KTiHf2O6 (C2/m)

This crystal was modelled from KBiZr2O6 (C2/m; itself made from NaBiTi2O6 by substitution) by replacing Zr by Hf, then replacing Bi by Ti.

The DFT code relaxed the cell in PBE, with the DFT code's soft PAW datasets, plane waves to 420 eV, Gaussian smearing of 0.1 eV. A copy was also relaxed with the machine-learned potential MACE-MPA-0.

Computing times, on virtual CPUs of a shared Intel Xeon (Granite Rapids) server
Method | k-points | One run
PBE | 6×6×6 | 2.7 min on 2 CPUs
MACE-MPA-0 | n/a | under 1 s on 1 CPU
One run is the wall time to compute the 10-atom cell from scratch, at fixed geometry with those k-points, plus any analysis of its bands, orbitals and charges, which differs between methods.

Bulk KTiHf2O6 was computed with parallel spins. At its relaxed geometry under PBE, the lower of two antiparallel starts ends within 15 meV per magnetic atom, so the true order is left open.

data_KTiHf2O6
_symmetry_space_group_name_H-M 'C2/m'
_symmetry_Int_Tables_number 12
_cell_length_a 11.18
_cell_length_b 5.685
_cell_length_c 5.438
_cell_angle_alpha 90
_cell_angle_beta 116.2
_cell_angle_gamma 90
loop_
_atom_site_label
_atom_site_fract_x
_atom_site_fract_y
_atom_site_fract_z
O1 0.1184 0 0.8122
O2 0.1333 0.2415 0.2879
K1 0 0.5 0.5
Hf1 0.2212 0 0.6063
Ti1 0 0 0

K has 4 O at 2.69 Å; Hf has 5 O at 1.93 to 2.08 Å; Ti has 6 O at 2.00 to 2.12 Å.

Band gap (eV): PBE gives 0.15
Formation energy (eV/atom): PBE gives −2.897, MACE-MPA-0 gives −3.123
Spin moment per atom (μB): PBE gives 0.10
Volume per atom (Å³): PBE gives 15.51, MACE-MPA-0 gives 15.31
Bulk modulus (GPa): MACE-MPA-0 gives 87

The PBE gap is so narrow that the bands may be crossed or inverted.

At 0 K, MACE-MPA-0 finds it unstable, with imaginary vibration at the zone centre (down to 57i cm⁻¹).